Crystal record: InGa5S6 (Cm)

InGa5S6 was built from GaSe (R3m) by replacing 16.7% of the Ga by In in an ordered pattern, then replacing Se by S.

How was it computed?
VASP relaxed the cell in r2SCAN+D3(BJ), with PBE PAW potentials (S, Ga_d, In_d), a 450 eV cutoff, Gaussian smearing of 0.02 eV. That geometry also served for the hybrid HSE06@PBE (GPAW). A copy was also relaxed with PBE+D3(BJ) (VASP).

Computing times, on virtual CPUs of a shared server
Method | k-points | One run
r2SCAN+D3(BJ) (VASP) | 5×5×4 | not given
r2SCAN+D3(BJ) (GPAW) | 5×5×4 | 12 min on 8 CPUs
PBE+D3(BJ) (VASP) | 5×5×4 | not given
r2SCAN+rVV10 (VASP) | 5×5×4 | not given
HSE06@PBE (GPAW) | 3×3×2 | 2.2 min on 2 CPUs
One run is the wall time to compute the 12-atom cell from scratch, at fixed geometry with those k-points, plus any analysis of its bands, orbitals and charges, which differs between methods.

The formation energy's elemental references include the S8 molecule.

Where are the atoms?
{"space_group": "Cm (No. 8)", "abc_angstrom": [6.28, 10.876, 8.087], "angles": [90, 104.98, 90], "sites": [["In", "2a", 0.6152, 0, 0.8451], ["Ga", "4b", 0.1136, 0.1669, 0.8408], ["Ga", "2a", 0.725, 0, 0.1746], ["Ga", "4b", 0.2183, 0.1667, 0.1552], ["S", "2a", 0.9207, 0, 0.6984], ["S", "4b", 0.3891, 0.1771, 0.6986], ["S", "4b", 0.0953, 0.3307, 0.2955], ["S", "2a", 0.1045, 0, 0.2956]]}

What is known of its stability?
At 0 K, the machine-learned potential PET-MAD-S 1.6+D3(BJ) finds no imaginary vibration in a supercell of 48 atoms.

What does the calculation predict?
Method | Band gap (eV) | Formation energy (eV/atom) | Volume per atom (Å³) | Harmonic-mean electron mass (m_e)
r2SCAN+D3(BJ) | 1.92 | −0.800 | 22.23 | n/a
HSE06@PBE | 2.37 | n/a | n/a | n/a
PBE+D3(BJ) | 1.41 | −0.691 | 22.18 | 0.186

In r2SCAN+D3(BJ) the gap is indirect; the valence edge is mainly S p; the conduction edge is mainly Ga s and S p.